Relaxed structures: AgPd6AuSn4

Biaxial strain was applied to AgPd6AuSn4 in the (001) plane. Positive strain is tensile. Indices refer to the conventional cell of the ordered crystal (C2/m). The atoms and the rest of the lattice relaxed, so that the only stress is the imposed one.

AgPd6AuSn4 (C2/m), -2% biaxial strain in the (001) plane, relaxed in PBEsol (VASP):
{"group": "C2/m", "cell": {"a": 13.512, "b": 4.459, "c": 8.008, "beta": 123.35}, "sites": [["Ag", "2d", 0, 0.5, 0.5], ["Au", "2a", 0, 0, 0], ["Pd", "4i", 0.1086, 0, 0.7763], ["Pd", "4i", 0.1094, 0.5, 0.2776], ["Pd", "4i", 0.2489, 0.5, 0.7467], ["Sn", "4i", 0.1433, 0, 0.4801], ["Sn", "4i", 0.1434, 0.5, 0.9801]]}

AgPd6AuSn4 (C2/m), -1% biaxial strain in the (001) plane, relaxed in PBEsol (VASP):
{"group": "C2/m", "cell": {"a": 13.65, "b": 4.504, "c": 7.934, "beta": 124.04}, "sites": [["Ag", "2d", 0, 0.5, 0.5], ["Au", "2a", 0, 0, 0], ["Pd", "4i", 0.11, 0, 0.7772], ["Pd", "4i", 0.1107, 0.5, 0.2781], ["Pd", "4i", 0.2489, 0.5, 0.7475], ["Sn", "4i", 0.1424, 0, 0.4773], ["Sn", "4i", 0.1424, 0.5, 0.9773]]}

AgPd6AuSn4 (C2/m), +1% biaxial strain in the (001) plane, relaxed in PBEsol (VASP):
{"group": "C2/m", "cell": {"a": 13.636, "b": 4.595, "c": 7.824, "beta": 123.72}, "sites": [["Ag", "2d", 0, 0.5, 0.5], ["Au", "2a", 0, 0, 0], ["Pd", "4i", 0.1103, 0, 0.4447], ["Pd", "4i", 0.1107, 0.5, 0.945], ["Pd", "4i", 0.2491, 0.5, 0.7493], ["Sn", "4i", 0.1424, 0, 0.8111], ["Sn", "4i", 0.1425, 0.5, 0.3111]]}

AgPd6AuSn4 (C2/m), +2% biaxial strain in the (001) plane, relaxed in PBEsol (VASP):
{"group": "C2/m", "cell": {"a": 13.461, "b": 4.641, "c": 7.782, "beta": 122.58}, "sites": [["Ag", "2d", 0, 0.5, 0.5], ["Au", "2a", 0, 0, 0], ["Pd", "4i", 0.1084, 0, 0.4444], ["Pd", "4i", 0.1086, 0.5, 0.9443], ["Pd", "4i", 0.2492, 0.5, 0.7492], ["Sn", "4i", 0.1437, 0, 0.8142], ["Sn", "4i", 0.1441, 0.5, 0.3143]]}

AgPd6AuSn4 (C2/m), +2% biaxial strain in the (001) plane, other dimensions held, relaxed in PBEsol (VASP):
{"group": "C2/m", "cell": {"a": 13.84, "b": 4.641, "c": 7.927, "beta": 123.96}, "sites": [["Ag", "2d", 0, 0.5, 0.5], ["Au", "2a", 0, 0, 0], ["Pd", "4i", 0.1106, 0, 0.4449], ["Pd", "4i", 0.1109, 0.5, 0.9453], ["Pd", "4i", 0.2491, 0.5, 0.7501], ["Sn", "4i", 0.1424, 0, 0.811], ["Sn", "4i", 0.1426, 0.5, 0.3109]]}
